Relaxed structures: SrHfP2

In SrHfP2, one Sr atom in 7 was replaced by Y, Ba or Eu. All runs used one cell of 28 atoms, in which the atoms and the lattice relaxed.

Y substituting for Sr in SrHfP2 (R-3m), 1 in 7, relaxed in PBEsol:
{"group": "R-3", "cell": {"a": 10.179, "c": 20.081}, "sites": [["Hf", "3b", 0, 0, 0.5], ["Hf", "18f", 0.0459, 0.8074, 0.167], ["P", "6c", 0, 0, 0.2365], ["P", "18f", 0.0452, 0.8142, 0.9064], ["P", "18f", 0.0492, 0.8096, 0.43], ["Sr", "18f", 0.0484, 0.8106, 0.6668], ["Y", "3a", 0, 0, 0]]}

Ba substituting for Sr in SrHfP2 (R-3m), 1 in 7, relaxed in PBEsol:
{"group": "R-3", "cell": {"a": 10.214, "c": 20.577}, "sites": [["Ba", "3a", 0, 0, 0], ["Hf", "3b", 0, 0, 0.5], ["Hf", "18f", 0.0498, 0.8112, 0.1668], ["P", "6c", 0, 0, 0.2365], ["P", "18f", 0.0466, 0.8093, 0.4301], ["P", "18f", 0.0491, 0.8071, 0.9017], ["Sr", "18f", 0.0466, 0.8092, 0.6666]]}

Eu substituting for Sr in SrHfP2 (R-3m), 1 in 7, spin-polarized, relaxed in PBEsol:
{"group": "R-3", "cell": {"a": 10.18, "c": 20.25}, "sites": [["Eu", "3a", 0, 0, 0], ["Hf", "3b", 0, 0, 0.5], ["Hf", "18f", 0.0464, 0.8081, 0.1668], ["P", "6c", 0, 0, 0.2367], ["P", "18f", 0.0463, 0.8121, 0.9048], ["P", "18f", 0.0487, 0.8098, 0.43], ["Sr", "18f", 0.048, 0.8101, 0.6667]]}
